Relaxed structures: Mo3ReS8

Biaxial strain was applied to Mo3ReS8 in the (010) plane. Positive strain is tensile. Indices refer to the conventional cell of the ordered crystal (Pmm2). On the hexagonal axes of the simpler crystal in which Mo and Re aren't told apart, (010) is of the type {0001}. The atoms and the rest of the lattice relaxed, so that the only stress is the imposed one.

Mo3ReS8 (Pmm2), -1% biaxial strain in the (010) plane, relaxed in r2SCAN+D3(BJ) (VASP):
{"group": "Pmm2", "cell": {"a": 3.131, "b": 12.349, "c": 5.444}, "sites": [["Mo", "1a", 0, 0, 0.6848], ["Mo", "1b", 0, 0.5, 0.3338], ["Mo", "1d", 0.5, 0.5, 0.8342], ["Re", "1c", 0.5, 0, 0.1472], ["S", "2g", 0, 0.1221, 0.3336], ["S", "2g", 0, 0.3733, 0.667], ["S", "2h", 0.5, 0.1314, 0.8323], ["S", "2h", 0.5, 0.3732, 0.1672]]}

Mo3ReS8 (Pmm2), -1% biaxial strain in the (010) plane, relaxed in rev-vdW-DF2 (VASP):
{"group": "Pmm2", "cell": {"a": 3.122, "b": 12.369, "c": 5.433}, "sites": [["Mo", "1a", 0, 0, 0.6847], ["Mo", "1b", 0, 0.5, 0.3337], ["Mo", "1d", 0.5, 0.5, 0.8342], ["Re", "1c", 0.5, 0, 0.1474], ["S", "2g", 0, 0.1239, 0.3341], ["S", "2g", 0, 0.3721, 0.6668], ["S", "2h", 0.5, 0.1334, 0.832], ["S", "2h", 0.5, 0.3719, 0.1671]]}

Mo3ReS8 (Pmm2), -2% biaxial strain in the (010) plane, relaxed in r2SCAN+D3(BJ) (VASP):
{"group": "Pmm2", "cell": {"a": 3.099, "b": 12.412, "c": 5.389}, "sites": [["Mo", "1a", 0, 0, 0.6847], ["Mo", "1b", 0, 0.5, 0.3338], ["Mo", "1d", 0.5, 0.5, 0.8342], ["Re", "1c", 0.5, 0, 0.1472], ["S", "2g", 0, 0.1228, 0.3338], ["S", "2g", 0, 0.3731, 0.6669], ["S", "2h", 0.5, 0.1321, 0.8321], ["S", "2h", 0.5, 0.3729, 0.1672]]}

Mo3ReS8 (Pmm2), -2% biaxial strain in the (010) plane, relaxed in rev-vdW-DF2 (VASP):
{"group": "Pmm2", "cell": {"a": 3.091, "b": 12.435, "c": 5.378}, "sites": [["Mo", "1a", 0, 0, 0.6836], ["Mo", "1b", 0, 0.5, 0.3339], ["Mo", "1d", 0.5, 0.5, 0.8344], ["Re", "1c", 0.5, 0, 0.1479], ["S", "2g", 0, 0.1247, 0.334], ["S", "2g", 0, 0.3718, 0.6669], ["S", "2h", 0.5, 0.1338, 0.8319], ["S", "2h", 0.5, 0.3716, 0.1673]]}

Mo3ReS8 (Pmm2), -3% biaxial strain in the (010) plane, relaxed in r2SCAN+D3(BJ) (VASP):
{"group": "Pmm2", "cell": {"a": 3.067, "b": 12.477, "c": 5.334}, "sites": [["Mo", "1a", 0, 0, 0.684], ["Mo", "1b", 0, 0.5, 0.3337], ["Mo", "1d", 0.5, 0.5, 0.8342], ["Re", "1c", 0.5, 0, 0.1479], ["S", "2g", 0, 0.1236, 0.3339], ["S", "2g", 0, 0.3728, 0.6668], ["S", "2h", 0.5, 0.1327, 0.8322], ["S", "2h", 0.5, 0.3726, 0.1672]]}

Mo3ReS8 (Pmm2), -3% biaxial strain in the (010) plane, relaxed in rev-vdW-DF2 (VASP):
{"group": "Pmm2", "cell": {"a": 3.059, "b": 12.5, "c": 5.323}, "sites": [["Mo", "1a", 0, 0, 0.682], ["Mo", "1b", 0, 0.5, 0.3339], ["Mo", "1d", 0.5, 0.5, 0.8345], ["Re", "1c", 0.5, 0, 0.1493], ["S", "2g", 0, 0.1257, 0.3339], ["S", "2g", 0, 0.3716, 0.667], ["S", "2h", 0.5, 0.134, 0.8319], ["S", "2h", 0.5, 0.3714, 0.1674]]}

Mo3ReS8 (Pmm2), -3% biaxial strain in the (010) plane, other dimensions held, relaxed in r2SCAN+D3(BJ) (VASP):
{"group": "Pmm2", "cell": {"a": 3.067, "b": 12.289, "c": 5.334}, "sites": [["Mo", "1a", 0, 0, 0.6836], ["Mo", "1b", 0, 0.5, 0.3338], ["Mo", "1d", 0.5, 0.5, 0.8343], ["Re", "1c", 0.5, 0, 0.1482], ["S", "2g", 0, 0.1254, 0.3338], ["S", "2g", 0, 0.3711, 0.6669], ["S", "2h", 0.5, 0.1343, 0.832], ["S", "2h", 0.5, 0.3708, 0.1673]]}

Mo3ReS8 (Pmm2), -3% biaxial strain in the (010) plane, other dimensions held, relaxed in rev-vdW-DF2 (VASP):
{"group": "Pmm2", "cell": {"a": 3.059, "b": 12.303, "c": 5.323}, "sites": [["Mo", "1a", 0, 0, 0.6819], ["Mo", "1b", 0, 0.5, 0.3337], ["Mo", "1d", 0.5, 0.5, 0.8343], ["Re", "1c", 0.5, 0, 0.1499], ["S", "2g", 0, 0.1277, 0.3341], ["S", "2g", 0, 0.3697, 0.6668], ["S", "2h", 0.5, 0.1359, 0.832], ["S", "2h", 0.5, 0.3694, 0.1672]]}
